Relaxed structures: TiVPt3Si5

In TiVPt3Si5, one Pt atom in 9 (site 3 of 3) was replaced by Fe or Ag. All runs used one cell of 30 atoms, in which the atoms and the lattice relaxed.

TiVPt3Si5 (P3m1), relaxed in r2SCAN (VASP):
{"group": "P3m1", "cell": {"a": 3.871, "c": 12.588}, "sites": [["Pt", "1b", "1/3", "2/3", 0.8687], ["Pt", "1c", "2/3", "1/3", 0.1348], ["Pt", "1c", "2/3", "1/3", 0.3496], ["Si", "1a", 0, 0, 0.7747], ["Si", "1b", "1/3", "2/3", 0.0688], ["Si", "1b", "1/3", "2/3", 0.434], ["Si", "1c", "2/3", "1/3", 0.5377], ["Si", "1c", "2/3", "1/3", 0.9441], ["Ti", "1b", "1/3", "2/3", 0.6483], ["V", "1a", 0, 0, 0.2393]]}

TiVPt3Si5 (P3m1), relaxed in PBEsol (VASP):
{"group": "P3m1", "cell": {"a": 3.855, "c": 12.523}, "sites": [["Pt", "1b", "1/3", "2/3", 0.1316], ["Pt", "1c", "2/3", "1/3", 0.6502], ["Pt", "1c", "2/3", "1/3", 0.8641], ["Si", "1a", 0, 0, 0.2271], ["Si", "1b", "1/3", "2/3", 0.5657], ["Si", "1b", "1/3", "2/3", 0.9305], ["Si", "1c", "2/3", "1/3", 0.0566], ["Si", "1c", "2/3", "1/3", 0.4608], ["Ti", "1b", "1/3", "2/3", 0.3518], ["V", "1a", 0, 0, 0.7617]]}

Fe substituting for Pt (site 3 of 3) in TiVPt3Si5 (P3m1), 1 in 9, relaxed in r2SCAN (VASP):
{"group": "P31m", "cell": {"a": 6.65, "c": 12.555}, "sites": [["Fe", "1a", 0, 0, 0.8574], ["Pt", "1a", 0, 0, 0.6497], ["Pt", "2b", "1/3", "2/3", 0.6508], ["Pt", "2b", "1/3", "2/3", 0.8657], ["Pt", "3c", 0, 0.6719, 0.1291], ["Si", "1a", 0, 0, 0.0417], ["Si", "1a", 0, 0, 0.4608], ["Si", "2b", "1/3", "2/3", 0.0562], ["Si", "2b", "1/3", "2/3", 0.4622], ["Si", "3c", 0, 0.336, 0.2222], ["Si", "3c", 0, 0.6651, 0.5641], ["Si", "3c", 0, 0.6827, 0.9263], ["Ti", "3c", 0, 0.6644, 0.3508], ["V", "3c", 0, 0.3106, 0.7812]]}

Fe substituting for Pt (site 3 of 3) in TiVPt3Si5 (P3m1), 1 in 9, relaxed in PBEsol (VASP):
{"group": "P31m", "cell": {"a": 6.623, "c": 12.503}, "sites": [["Fe", "1a", 0, 0, 0.8562], ["Pt", "1a", 0, 0, 0.6494], ["Pt", "2b", "1/3", "2/3", 0.6511], ["Pt", "2b", "1/3", "2/3", 0.865], ["Pt", "3c", 0, 0.6726, 0.1296], ["Si", "1a", 0, 0, 0.0419], ["Si", "1a", 0, 0, 0.4593], ["Si", "2b", "1/3", "2/3", 0.0564], ["Si", "2b", "1/3", "2/3", 0.4609], ["Si", "3c", 0, 0.3362, 0.2243], ["Si", "3c", 0, 0.6649, 0.5643], ["Si", "3c", 0, 0.6828, 0.9255], ["Ti", "3c", 0, 0.6644, 0.3509], ["V", "3c", 0, 0.3111, 0.7808]]}

Ag substituting for Pt (site 3 of 3) in TiVPt3Si5 (P3m1), 1 in 9, spin-polarized, relaxed in r2SCAN (VASP):
{"group": "P31m", "cell": {"a": 6.726, "c": 12.66}, "sites": [["Ag", "1a", 0, 0, 0.8656], ["Pt", "1a", 0, 0, 0.651], ["Pt", "2b", "1/3", "2/3", 0.6478], ["Pt", "2b", "1/3", "2/3", 0.8679], ["Pt", "3c", 0, 0.6654, 0.1338], ["Si", "1a", 0, 0, 0.0617], ["Si", "1a", 0, 0, 0.4617], ["Si", "2b", "1/3", "2/3", 0.0592], ["Si", "2b", "1/3", "2/3", 0.4599], ["Si", "3c", 0, 0.3331, 0.2243], ["Si", "3c", 0, 0.6592, 0.9363], ["Si", "3c", 0, 0.6679, 0.5622], ["Ti", "3c", 0, 0.6678, 0.3524], ["V", "3c", 0, 0.3396, 0.7545]]}

Ag substituting for Pt (site 3 of 3) in TiVPt3Si5 (P3m1), 1 in 9, spin-polarized, relaxed in PBEsol (VASP):
{"group": "P31m", "cell": {"a": 6.695, "c": 12.517}, "sites": [["Ag", "1a", 0, 0, 0.1346], ["Pt", "1a", 0, 0, 0.3455], ["Pt", "2b", "1/3", "2/3", 0.1361], ["Pt", "2b", "1/3", "2/3", 0.351], ["Pt", "3c", 0, 0.3363, 0.8676], ["Si", "1a", 0, 0, 0.5373], ["Si", "1a", 0, 0, 0.9368], ["Si", "2b", "1/3", "2/3", 0.5406], ["Si", "2b", "1/3", "2/3", 0.9428], ["Si", "3c", 0, 0.3315, 0.4326], ["Si", "3c", 0, 0.3393, 0.068], ["Si", "3c", 0, 0.667, 0.7718], ["Ti", "3c", 0, 0.3294, 0.6474], ["V", "3c", 0, 0.6621, 0.2476]]}
